Monoclinic WV3Si3Ge from first principles

WV3Si3Ge was modelled from WTi3Si3Ge (Pm; itself made from TiSi by substitution) by replacing Ti by V.

Method
Structure relaxed by PBEsol in a DFT program. Relaxed separately: the machine-learned potential PET-OMat-S.

Computing times, on virtual CPUs of a shared Intel Xeon server
Method | k-points | One run
PBEsol | 8×13×5 | 2.9 min on 1 CPU
r2SCAN | 8×13×5 | 2.7 min on 1 CPU
HSE06 | 7×11×4 | 3.1 min on 4 CPUs
HISS | 7×11×4 | 4.3 min on 4 CPUs
PET-OMat-S | n/a | under 1 s on 1 CPU
One run is the wall time to compute the 8-atom cell from scratch, at fixed geometry with those k-points, plus any analysis of its bands, orbitals and charges, which differs between methods.

PBEsol: This metal's shear constants change too much with the k-mesh or smearing to give. The resistivity is only the part that phonons cause in a perfect, ordered crystal, by the Boltzmann equation with harmonic phonons and no thermal expansion. In tests, half of 74 compounds measured 1.1 to 2 times r2SCAN's value, or 1.2 to 2.1 times PBEsol's, in part from their defects. A quarter measured more, carbides often several times as much, and a few about a third less than was computed. Spin-orbit coupling is left out, and can matter with W: in tests with Ta, W, Re, Ir and Pt, leaving it out put the resistivity 4 to 36% low. The mean over directions is the inverse of the mean conductivity, and is near a polycrystal's value.

Structure
The crystal is monoclinic (Pm). Its primitive cell in extended XYZ format, in Å:
8
Lattice="4.7147 0 0.0049 0 2.9963 0 0.0056 0 7.6854" pbc="T T T"
Si 1.713 0 5.804
Si 4.19 1.498 5.794
Si 4.115 1.498 1.904
V 0.113 0 3.838
V 2.497 1.498 7.639
V 0.088 0 0.003
Ge 1.758 0 1.879
W 2.493 1.498 3.898

Properties
Property | PBEsol | PET-OMat-S
Formation energy (eV/atom) | −0.274 | −0.190
Volume per atom (Å³) | 13.57 | 13.95
Resistivity from phonons at 300 K (mean over directions), in μΩ cm | 21.9 | n/a
Bulk modulus (GPa) | 189 | 167

It has no band gap in PBEsol, and the states at the Fermi level are mainly V d. It has none in HSE06 or HISS either. r2SCAN in a DFT program disagrees on the resistivity from phonons at 300 K (mean over directions), giving 29.7 μΩ cm.

Stability
At 0 K, PBEsol finds no imaginary vibration in a supercell of 192 atoms.